Relaxed structures: Cu2RhSe4

Films of Cu2RhSe4 with (001) faces were cut to different thicknesses. Each has the bulk's composition, and bare surfaces. Indices refer to the conventional cell of the ordered crystal (P2/m). The in-plane lattice was held at the bulk's, and all atoms relaxed.

Cu2RhSe4 (P2/m), relaxed in r2SCAN+D3(BJ)-ATM:
{"group": "P2/m", "cell": {"a": 5.95, "b": 3.833, "c": 6.296, "beta": 113.19}, "sites": [["Cu", "2m", 0.3423, 0, 0.6206], ["Rh", "1b", 0, 0.5, 0], ["Se", "2m", 0.0089, 0, 0.2573], ["Se", "2n", 0.4457, 0.5, 0.1691]]}

The (001) surface of Cu2RhSe4 (P2/m), 5.7 Å film, relaxed in r2SCAN:
7
Lattice="5.9917 0 0 0 3.8367 0 0 0 17.3702" pbc="T T F"
Cu 0.35 0 6.993
Se 4.061 0 7.055
Se 1.407 1.918 7.717
Rh 3.614 1.918 8.685
Se 5.821 1.918 9.653
Se 3.167 0 10.315
Cu 0.887 0 10.377

The (001) surface of Cu2RhSe4 (P2/m), 5.7 Å film, relaxed in PBEsol:
7
Lattice="5.89 0 0 0 3.8427 0 0 0 17.3702" pbc="T T F"
Cu 0.358 0 7.003
Se 3.976 0 7.097
Se 1.383 1.921 7.708
Rh 3.553 1.921 8.685
Se 5.722 1.921 9.662
Se 3.129 0 10.273
Cu 0.858 0 10.367

The (001) surface of Cu2RhSe4 (P2/m), 11.4 Å film, relaxed in r2SCAN:
14
Lattice="5.9917 0 0 0 3.8367 0 0 0 23.0716" pbc="T T F"
Cu 0.252 0 7.045
Se 3.976 0 7
Se 1.327 1.918 7.716
Rh 3.534 1.918 8.645
Se 5.816 1.918 9.683
Se 2.998 0 10.124
Cu 0.621 0 10.907
Cu 4.23 0 12.164
Se 1.853 0 12.948
Se 5.027 1.918 13.389
Rh 1.317 1.918 14.426
Se 3.524 1.918 15.356
Cu 4.599 0 16.027
Se 0.875 0 16.071

The (001) surface of Cu2RhSe4 (P2/m), 11.4 Å film, relaxed in PBEsol:
14
Lattice="5.89 0 0 0 3.8427 0 0 0 23.0716" pbc="T T F"
Cu 0.208 0 7.116
Se 3.842 0 7.093
Se 1.257 1.921 7.753
Rh 3.427 1.921 8.705
Se 5.665 1.921 9.75
Se 2.899 0 10.143
Cu 0.57 0 10.927
Cu 4.198 0 12.144
Se 1.869 0 12.929
Se 4.993 1.921 13.322
Rh 1.341 1.921 14.367
Se 3.512 1.921 15.319
Se 0.927 0 15.978
Cu 4.561 0 15.956

The (001) surface of Cu2RhSe4 (P2/m), 17.1 Å film, relaxed in r2SCAN:
21
Lattice="5.9917 0 0 0 3.8367 0 0 0 28.7731" pbc="T T F"
Se 4.069 0 6.937
Cu 0.35 0 6.965
Se 1.422 1.918 7.659
Rh 3.633 1.918 8.585
Se 5.901 1.918 9.604
Se 3.096 0 10.077
Cu 0.687 0 10.823
Cu 4.22 0 12.174
Se 1.827 0 12.897
Se 4.98 1.918 13.404
Rh 1.237 1.918 14.387
Se 3.486 1.918 15.369
Se 0.646 0 15.876
Cu 4.245 0 16.599
Cu 1.786 0 17.95
Se 5.369 0 18.696
Se 2.564 1.918 19.169
Rh 4.832 1.918 20.188
Se 1.051 1.918 21.114
Cu 2.123 0 21.808
Se 4.396 0 21.836

The (001) surface of Cu2RhSe4 (P2/m), 17.1 Å film, relaxed in PBEsol:
21
Lattice="5.89 0 0 0 3.8427 0 0 0 28.7731" pbc="T T F"
Cu 0.223 0 7.101
Se 3.853 0 7.088
Se 1.271 1.921 7.76
Rh 3.444 1.921 8.704
Se 5.673 1.921 9.734
Se 2.919 0 10.152
Cu 0.554 0 10.913
Cu 4.141 0 12.198
Se 1.796 0 12.932
Se 4.896 1.921 13.385
Rh 1.216 1.921 14.387
Se 3.426 1.921 15.388
Se 0.635 0 15.841
Cu 4.18 0 16.576
Cu 1.877 0 17.86
Se 5.402 0 18.621
Se 2.649 1.921 19.039
Rh 4.877 1.921 20.069
Se 1.161 1.921 21.013
Cu 2.208 0 21.672
Se 4.468 0 21.685

The (001) surface of Cu2RhSe4 (P2/m), 17.1 Å film, relaxed in r2SCAN+D3(BJ)-ATM:
21
Lattice="5.9499 0 0 0 3.8332 0 0 0 28.7731" pbc="T T F"
Cu 0.31 0 6.999
Se 3.994 0 6.969
Se 1.369 1.917 7.696
Rh 3.569 1.917 8.619
Se 5.825 1.917 9.647
Se 3.038 0 10.101
Cu 0.645 0 10.856
Cu 4.191 0 12.177
Se 1.817 0 12.907
Se 4.941 1.917 13.4
Rh 1.228 1.917 14.387
Se 3.465 1.917 15.373
Se 0.639 0 15.866
Cu 4.215 0 16.596
Cu 1.811 0 17.917
Se 5.368 0 18.672
Se 2.581 1.917 19.126
Rh 4.837 1.917 20.154
Se 1.087 1.917 21.078
Cu 2.146 0 21.774
Se 4.412 0 21.804
